Pd4Bi3Sb (P-6m2)

The starting structure is that of BiPd (P6_3/mmc), with 1/4 of the Bi replaced by Sb in one ordered arrangement.

How was it computed?
The geometry is from PBEsol (VASP, 450 eV cutoff) under symmetry constraints. Values from the machine-learned potential MACE-MPA-0 follow a separate relaxation.

Computing times, on virtual CPUs of a shared server
Method | k-points | One run
PBEsol (VASP) | 11×11×4 | 3.7 min on 1 CPU
r2SCAN (VASP) | 11×11×4 | 6 min on 4 CPUs
MACE-MPA-0 | n/a | under 1 s on 1 CPU
One run is the wall time to compute the 8-atom cell from scratch, at fixed geometry with those k-points, plus any analysis of its bands, orbitals and charges, which differs between methods.

The density of states is a broadened average over interpolated bands, and can be 20% or more from the value at the Fermi level itself.

What does the calculation predict?
Method | Formation energy (eV/atom) | Volume per atom (Å³) | Bulk modulus (GPa) | Density of states at E_F (states/eV per atom)
PBEsol | −0.348 | 21.65 | n/a | 0.50
MACE-MPA-0 | −0.358 | 22.69 | 85 | n/a

It has no band gap in PBEsol.

What is known of its stability?
At 0 K, MACE-MPA-0 finds no imaginary vibration in a supercell of 32 atoms.

Where are the atoms?
The crystal is hexagonal (P-6m2). Its primitive cell in extended XYZ format, in Å:
8
Lattice="4.2056 0 0 -2.1028 3.6421 0 0 0 11.3051" pbc="T T T"
Pd 2.103 1.214 1.438
Pd 2.103 1.214 9.867
Pd 2.103 1.214 7.01
Pd 2.103 1.214 4.296
Sb 0 0 5.653
Bi 0 0 0
Bi 0 2.428 2.86
Bi 0 2.428 8.445